Na2BiSbO6 (R3)

The starting structure is that of NaSbO3 (R-3), with half of the Sb replaced by Bi in one ordered arrangement.

We optimised the atoms and lattice with plane-wave PBE in VASP, keeping the symmetry. We then ran the hybrid HSE06@PBE (GPAW) on the result. For comparison we relaxed it with the machine-learned potential MACE-MPA-0.

Computing times, on virtual CPUs of a shared server
Method | k-points | One run
PBE (VASP) | 6×6×6 | not given
HSE06@PBE (GPAW) | 3×3×3 | 2.4 min on 4 CPUs
MACE-MPA-0 | n/a | under 1 s on 1 CPU
One run is the wall time to compute the 10-atom cell from scratch, at fixed geometry with those k-points, plus any analysis of its bands, orbitals and charges, which differs between methods.

Spin-orbit coupling is left out of the properties listed below, though the crystal holds Bi.

The crystal is trigonal (R3). Its primitive cell in extended XYZ format, in Å:
10
Lattice="2.7669 1.5975 -5.4152 0 -3.195 -5.4152 -2.7669 1.5975 -5.4152" pbc="T T T"
O 1.06 1.855 -9.304
O -2.137 -0.01 -9.304
O 1.077 -1.845 -9.304
O -1.165 -1.74 -6.958
O -0.924 1.879 -6.958
O 2.089 -0.139 -6.958
Na 0 0 -10.345
Na 0 0 -5.874
Sb 0 0 -13.65
Bi 0 0 -2.576

Na has 6 O at 2.36 to 2.63 Å; Bi has 6 O at 2.13 to 2.17 Å; Sb has 6 O at 2.02 to 2.05 Å.

Property | Method and value
Band gap (eV) | PBE gives 1.51, HSE06@PBE gives 2.90
Formation energy (eV/atom) | PBE gives −1.410, MACE-MPA-0 gives −1.560
Volume per atom (Å³) | PBE gives 14.36, MACE-MPA-0 gives 14.16
Bulk modulus (GPa) | MACE-MPA-0 gives 69
Harmonic-mean electron mass (m_e) | PBE gives 0.425

In PBE the gap is indirect; the valence edge is mainly O p; the conduction edge is mainly O p and Bi s.

At 0 K, MACE-MPA-0 finds no imaginary vibration in a supercell of 80 atoms.